Crystal record: Ga2Bi2SeS (P2/m)

This crystal was built from InBiS (C2/m) by replacing In by Ga, then making a 2 + 2 superlattice of S and Se (100) planes (on the ordered crystal's own axes).

The geometry is from HSE06+D3 (VASP, 450 eV cutoff) under symmetry constraints. Single-point runs followed with MS0 (VASP). Values from r2SCAN+D3(BJ) (VASP) follow a separate relaxation.

Computing times, on virtual CPUs of a shared Intel Xeon server
Method | k-points | One run
HSE06+D3 (VASP) | 5×2×2 | 20 min on 16 CPUs
r2SCAN+D3(BJ) (VASP) | 6×3×2 | 4.7 min on 2 CPUs
MS0 (VASP) | 6×3×2 | 5.2 min on 2 CPUs
HSEsol (VASP) | 5×2×2 | 15 min on 16 CPUs
One run is the wall time to compute the 12-atom cell from scratch, at fixed geometry with those k-points, plus any analysis of its bands, orbitals and charges, which differs between methods. Semilocal runs correct the energies, forces and stresses of HSE06+D3 (VASP) and HSEsol (VASP) for a coarse k-mesh, and a single run's time leaves them out.

Spin-orbit coupling is left out of the properties listed below, though the crystal holds Bi. The formation energy's elemental references include the S8 molecule. HSE06+D3 (VASP): In tests on layered crystals, this functional mostly had a layer's own lattice within 1%, but put the layers 2 to 3% too far apart. MS0 is the first meta-GGA “made simple”. MS0 typically makes a semiconductor's gap 0.6 eV too narrow. The HSE06+D3 k-mesh is coarse, which can put its gap about 0.05 eV off.

data_Ga2Bi2SeS
_symmetry_space_group_name_H-M 'P2/m'
_symmetry_Int_Tables_number 10
_cell_length_a 7.561
_cell_length_b 3.932
_cell_length_c 11.925
_cell_angle_alpha 90
_cell_angle_beta 104.75
_cell_angle_gamma 90
loop_
_atom_site_label
_atom_site_fract_x
_atom_site_fract_y
_atom_site_fract_z
Se1 0.2768 0 0.3844
S1 0.2185 0.5 0.1231
Ga1 0.0789 0 0.1819
Ga2 0.4198 0.5 0.3107
Bi1 0.7127 0 0.1457
Bi2 0.2152 0.5 0.6605

Band gap (eV): HSE06+D3 gives 0.77, r2SCAN+D3(BJ) gives 0.38, MS0 gives 0.34
Formation energy (eV/atom): r2SCAN+D3(BJ) gives −0.412
Volume per atom (Å³): HSE06+D3 gives 28.57, r2SCAN+D3(BJ) gives 27.85
Harmonic-mean electron mass (m_e): r2SCAN+D3(BJ) gives 0.267, MS0 gives 0.271
Harmonic-mean hole mass (m_e): r2SCAN+D3(BJ) gives 0.21, MS0 gives 0.18

In HSE06+D3 the gap is nearly direct in this ordered cell. Rev-vdW-DF2 in the program VASP disagrees on the band gap, giving 0.09 eV.